Computed properties of Pb2PtO2F2 (I4/mmm)

Pb2PtO2F2 was built from Ba2PdO2F2 (I4/mmm) by replacing Pd by Pt, then replacing Ba by Pb.

Method
The geometry is from r2SCAN (VASP, 520 eV cutoff) under symmetry constraints. Single-point runs followed with OFR2 (VASP). Values from PBEsol (Quantum ESPRESSO) and the machine-learned potential SevenNet-l3i5 follow a separate relaxation.

Computing times, on virtual CPUs of a shared Intel Xeon server
Method | k-points | One run
r2SCAN (VASP) | 9×9×9 | not given
r2SCAN (GPAW) | 9×9×9 | 9.4 min on 8 CPUs
PBEsol (Quantum ESPRESSO) | 9×9×9 | not given
OFR2 (VASP) | 9×9×9 | not given
SevenNet-l3i5 | n/a | under 1 s on 1 CPU
One run is the wall time to compute the 7-atom cell from scratch, at fixed geometry with those k-points, plus any analysis of its bands, orbitals and charges, which differs between methods.

A machine-learned potential finds that this structure, once disturbed, distorts and gains at least 41 meV per atom. OFR2 is an orbital-free form of r2SCAN, made for metals, which takes the density's Laplacian in place of the kinetic energy density. The density of states is a broadened average over interpolated bands, and can be 20% or more from the value at the Fermi level itself.

Structure
data_Pb2PtO2F2
_symmetry_space_group_name_H-M 'I4/mmm'
_symmetry_Int_Tables_number 139
_cell_length_a 4.089
_cell_length_b 4.089
_cell_length_c 13.239
_cell_angle_alpha 90
_cell_angle_beta 90
_cell_angle_gamma 90
loop_
_atom_site_label
_atom_site_fract_x
_atom_site_fract_y
_atom_site_fract_z
O1 0 0.5 0
F1 0 0.5 0.25
Pt1 0 0 0
Pb1 0 0 0.3638

Stability
At 0 K, SevenNet-l3i5 finds it unstable, with imaginary vibration at the zone centre (down to 191i cm⁻¹).

Properties
Property | Method and value
Formation energy (eV/atom) | r2SCAN gives −1.465, PBEsol gives −1.292, SevenNet-l3i5 gives −1.280
Volume per atom (Å³) | r2SCAN gives 15.81, PBEsol gives 15.50, SevenNet-l3i5 gives 16.67
Bulk modulus (GPa) | SevenNet-l3i5 gives 95
Density of states at E_F (states/eV per atom) | r2SCAN gives 0.31, PBEsol gives 0.37, OFR2 gives 0.40

It has no band gap in r2SCAN, and the states at the Fermi level are mainly Pt d and O p.